Magnetic moments of Ba4V3O10 (Fmm2)

The starting structure is that of Sr4V3O10 (I4/mmm), with Sr replaced by Ba.

VASP relaxed the atoms and the lattice in PBE+U, with PBE PAW potentials (O, V_pv, Ba_sv_GW), a 520 eV cutoff, Gaussian smearing of 0.05 eV, U = 3.25 eV on V d and 6×6×6 k-points along the computed cell's own vectors. r2SCAN was run once at that geometry, with no U, from the same starting spins. The spins are collinear and spin–orbit coupling is left out, so no moment has an orbital part. An atom's moment is the part within a sphere round it, so the atoms' moments needn't add up to the cell's. In a test, such moments on V to Ni lay typically 0.2 to 0.4 μB from measured ordered moments. In a test, a search of spin orders like the one below ended with antiparallel spins for three in four known antiferromagnets, and with parallel ones for seven in eight ferromagnets.

Computing times, on virtual CPUs of a shared Intel Xeon server
Method | k-points | Work | Runs | Total CPU time
PBE+U (VASP) | 6×6×6 | 1 cell of 17 atoms, relaxed | 23 | 40 h
r2SCAN (VASP) | 6×6×6 | 1 cell of 17 atoms, fixed geometry | 1 | 3.7 h
A total includes any relaxation, mostly from another method's geometry, and further runs for band edges, spin states, other properties or references, whose cells and meshes can differ.

The PBE+U formation energy is against the pure elements, each relaxed by the same method but with no U on V. It includes the fitted corrections of Wang et al. (2021) that the Materials Project uses: −0.687 eV for each O and −1.700 eV for each V. In a test on known compounds, such values lay typically 0.05 eV per atom from measured enthalpies, and over 0.18 in one case of ten. It doesn't show whether the crystal is stable against other compounds.

Property | Method and value
Net spin moment of the 17-atom cell | PBE+U gives 3.00 μB, r2SCAN gives 3.00 μB
Formation energy | PBE+U gives −2.906 eV/atom
Volume | PBE+U gives 14.09 Å³ per atom

In PBE+U the state given has parallel spins, and a gap at the computed k-points. Its spins started with sizes of 3 μB on V. The crystal was first relaxed from a start with parallel spins, and two other patterns of signs were then tried at that geometry. The first state was taken further. The nearest other had antiparallel spins that don't cancel, with a net moment of 1.24 μB for this cell, and lay 6 meV per atom of V above it. So small a difference leaves the true order open. While the symmetry was kept, the lowest of these states had partly filled d levels and no gap. So it was relaxed again with no symmetry, which lets the d orbitals fill otherwise. That lowered it by 11 meV per atom, and gave the structure and values here. The orders weren't compared again. Any distortions of under 0.02 Å were then averaged out. The crystal started in the space group I4/mmm and ended in Fmm2. That change may belong to this one state at 0 K, and need not be seen in a sample.

The crystal is orthorhombic (Fmm2). Its 17-atom cell in extended XYZ format, in Å:
17
Lattice="-0.0073 -4.0669 0 -4.0669 -0.0073 0 2.0298 -2.0298 -14.486" pbc="T T T"
O 0.003 -4.086 -5.881
O -2.027 -2.056 -8.625
O 0.001 -2.051 -3.984
O -2.033 -4.084 -3.984
O -2.037 -4.088 -10.523
O 0.004 -2.047 -10.523
O -0.005 -4.078 -2.026
O -2.142 -4.001 -0.01
O -2.035 -2.048 -12.48
O -0.083 -1.941 -0.01
V -0.002 -4.081 -3.996
V -2.032 -2.051 -10.511
V -3.966 -0.118 -0.01
Ba -0.002 -4.082 -8.718
Ba -2.031 -2.052 -5.788
Ba 0.008 -4.092 -12.464
Ba -2.021 -2.062 -2.042

Spin moments in μB, in the same order of atoms:
PBE+U: −0.04 −0.04 0.02 0.02 0.02 0.02 −0.03 −0.03 −0.03 −0.03 1.01 1.01 0.99 0.00 0.00 0.00 0.00
r2SCAN: −0.04 −0.04 0.01 0.01 0.01 0.01 −0.06 −0.04 −0.06 −0.04 1.00 1.00 1.05 0.00 0.00 0.00 0.00